Relaxed structures: YPt3

In YPt3, one Pt atom in 24 was replaced by Co or Ni. All runs used one cell of 32 atoms, in which the atoms and the lattice relaxed.

Co substituting for Pt in YPt3 (Pm-3m), 1 in 24, relaxed in PBEsol (VASP):
{"group": "P4/mmm", "cell": {"a": 8.105, "c": 8.106}, "sites": [["Co", "1a", 0, 0, 0], ["Pt", "1b", 0, 0, 0.5], ["Pt", "1c", 0.5, 0.5, 0], ["Pt", "1d", 0.5, 0.5, 0.5], ["Pt", "2e", 0, 0.5, 0.5], ["Pt", "2f", 0, 0.5, 0], ["Pt", "8s", 0, 0.2472, 0.2459], ["Pt", "8t", 0.2494, 0.5, 0.2503], ["Y", "4j", 0.2487, 0.2487, 0], ["Y", "4k", 0.2493, 0.2493, 0.5]]}

Ni substituting for Pt in YPt3 (Pm-3m), 1 in 24, relaxed in PBEsol (VASP):
{"group": "P4/mmm", "cell": {"a": 8.103, "c": 8.118}, "sites": [["Ni", "1a", 0, 0, 0], ["Pt", "1b", 0, 0, 0.5], ["Pt", "1c", 0.5, 0.5, 0], ["Pt", "1d", 0.5, 0.5, 0.5], ["Pt", "2e", 0, 0.5, 0.5], ["Pt", "2f", 0, 0.5, 0], ["Pt", "8s", 0, 0.2471, 0.2472], ["Pt", "8t", 0.2493, 0.5, 0.2498], ["Y", "4j", 0.2484, 0.2484, 0], ["Y", "4k", 0.2495, 0.2495, 0.5]]}
